Relaxed structures: TiTaC

The outermost plane of Ta on both faces of a (11-20) film of TiTaC was replaced by Al, V or Nb. The film has 18 atoms in its cell. They relaxed, at the in-plane lattice that an earlier step gave it.

A (11-20) film of TiTaC, about 9 Å thick, relaxed in PBEsol:
18
Lattice="4.8809 0 0 0 5.287 0 0 0 20.6311" pbc="T T F"
C 0.008 2.654 6.548
Ti 3.767 0.963 6.58
Ta 1.137 4.33 6.593
Ta 1.245 1.754 8.01
Ti 3.646 3.527 8.014
C 4.843 5.285 8.022
Ti 3.689 0.88 9.544
C 4.856 2.636 9.544
Ta 1.214 4.406 9.542
Ta 1.214 1.762 11.089
Ti 3.689 3.523 11.087
C 4.856 5.279 11.087
Ti 3.646 0.884 12.617
C 4.843 2.642 12.609
Ta 1.245 4.398 12.621
Ta 1.137 1.686 14.038
C 0.008 0.011 14.083
Ti 3.767 3.606 14.051

A (11-20) film of TiTaC, about 9 Å thick, relaxed in r2SCAN:
18
Lattice="4.8809 0 0 0 5.287 0 0 0 20.6311" pbc="T T F"
Ti 3.762 0.96 6.536
C 0.01 2.651 6.52
Ta 1.127 4.328 6.541
Ta 1.252 1.754 7.987
Ti 3.634 3.533 7.998
C 4.849 5.283 7.994
Ti 3.687 0.882 9.544
C 4.862 2.636 9.537
Ta 1.221 4.407 9.541
Ta 1.221 1.764 11.09
Ti 3.687 3.525 11.087
C 4.862 5.279 11.094
Ti 3.634 0.89 12.633
C 4.849 2.64 12.637
Ta 1.252 4.397 12.644
C 0.01 0.008 14.111
Ta 1.127 1.685 14.09
Ti 3.762 3.603 14.095

A (11-20) film of TiTaC, about 9 Å thick, with Al for the outermost Ta, relaxed in PBEsol:
18
Lattice="4.8809 0 0 0 5.287 0 0 0 20.5348" pbc="T T F"
Ti 3.76 0.956 6.508
C 4.824 2.594 6.504
Al 1.229 4.278 6.662
C 4.849 0.018 7.974
Ta 1.213 1.762 7.954
Ti 3.701 3.548 7.958
Ti 3.653 0.907 9.521
C 4.845 2.656 9.481
Ta 1.211 4.428 9.514
Ta 1.211 1.785 11.021
Ti 3.653 3.551 11.014
C 4.845 0.013 11.054
Ti 3.701 0.905 12.577
C 4.849 2.662 12.561
Ta 1.213 4.406 12.581
Al 1.229 1.635 13.873
Ti 3.76 3.599 14.027
C 4.824 5.237 14.031

A (11-20) film of TiTaC, about 9 Å thick, with Al for the outermost Ta, relaxed in r2SCAN:
18
Lattice="4.8809 0 0 0 5.287 0 0 0 20.5348" pbc="T T F"
Ti 3.77 0.954 6.461
C 4.83 2.597 6.478
Al 1.226 4.28 6.63
C 4.848 0.019 7.95
Ta 1.214 1.763 7.934
Ti 3.695 3.552 7.942
Ti 3.643 0.903 9.521
C 4.844 2.653 9.474
Ta 1.215 4.427 9.505
Ta 1.215 1.783 11.029
Ti 3.643 3.546 11.014
C 4.844 0.009 11.061
Ti 3.695 0.909 12.592
C 4.848 2.662 12.585
Ta 1.214 4.406 12.601
Al 1.226 1.637 13.904
Ti 3.77 3.597 14.074
C 4.83 5.241 14.057

A (11-20) film of TiTaC, about 9 Å thick, with V for the outermost Ta, relaxed in PBEsol:
18
Lattice="4.8809 0 0 0 5.287 0 0 0 20.5348" pbc="T T F"
C 0.017 2.693 6.515
Ti 3.763 0.984 6.557
V 1.074 4.258 6.682
Ta 1.246 1.754 7.961
Ti 3.653 3.528 7.989
C 4.854 5.283 7.96
Ti 3.704 0.882 9.495
C 4.87 2.638 9.499
Ta 1.223 4.415 9.485
Ta 1.223 1.771 11.049
Ti 3.704 3.525 11.039
C 4.87 5.282 11.035
Ti 3.653 0.885 12.546
C 4.854 2.639 12.575
Ta 1.246 4.397 12.574
V 1.074 1.614 13.853
C 0.017 0.049 14.02
Ti 3.763 3.628 13.977

A (11-20) film of TiTaC, about 9 Å thick, with V for the outermost Ta, relaxed in r2SCAN:
18
Lattice="4.8809 0 0 0 5.287 0 0 0 20.5348" pbc="T T F"
Ti 3.761 0.978 6.516
C 0.023 2.691 6.481
V 1.077 4.256 6.641
Ta 1.252 1.756 7.936
C 4.854 5.284 7.935
Ti 3.644 3.533 7.97
Ti 3.697 0.883 9.496
C 4.871 2.638 9.492
Ta 1.225 4.416 9.484
Ti 3.697 3.526 11.038
C 4.871 5.281 11.043
Ta 1.225 1.773 11.05
Ti 3.644 0.889 12.565
C 4.854 2.64 12.6
Ta 1.252 4.399 12.599
V 1.077 1.613 13.894
Ti 3.761 3.622 14.019
C 0.023 0.048 14.054

A (11-20) film of TiTaC, about 9 Å thick, with Nb for the outermost Ta, relaxed in PBEsol:
18
Lattice="4.8809 0 0 0 5.287 0 0 0 20.5348" pbc="T T F"
C 0.007 2.643 6.506
Nb 1.107 4.327 6.507
Ti 3.758 0.96 6.55
C 4.848 0.001 7.98
Ta 1.243 1.752 7.971
Ti 3.653 3.529 7.978
Ti 3.695 0.884 9.499
C 4.868 2.64 9.497
Ta 1.226 4.412 9.489
Ta 1.226 1.769 11.046
Ti 3.695 3.528 11.036
C 4.868 5.284 11.038
Ti 3.653 0.885 12.557
C 4.848 2.644 12.555
Ta 1.243 4.395 12.564
Nb 1.107 1.684 14.028
Ti 3.758 3.603 13.985
C 0.007 5.286 14.029

A (11-20) film of TiTaC, about 9 Å thick, with Nb for the outermost Ta, relaxed in r2SCAN:
18
Lattice="4.8809 0 0 0 5.287 0 0 0 20.5348" pbc="T T F"
Nb 1.098 4.325 6.448
Ti 3.752 0.954 6.51
C 0.01 2.635 6.479
Ta 1.249 1.752 7.95
C 4.853 0 7.953
Ti 3.642 3.536 7.963
Ti 3.692 0.889 9.499
C 4.874 2.642 9.489
Ta 1.235 4.415 9.488
Ta 1.235 1.771 11.047
Ti 3.692 3.532 11.036
C 4.874 5.286 11.046
Ti 3.642 0.893 12.572
C 4.853 2.644 12.582
Ta 1.249 4.395 12.585
Ti 3.752 3.597 14.025
Nb 1.098 1.681 14.087
C 0.01 5.279 14.056
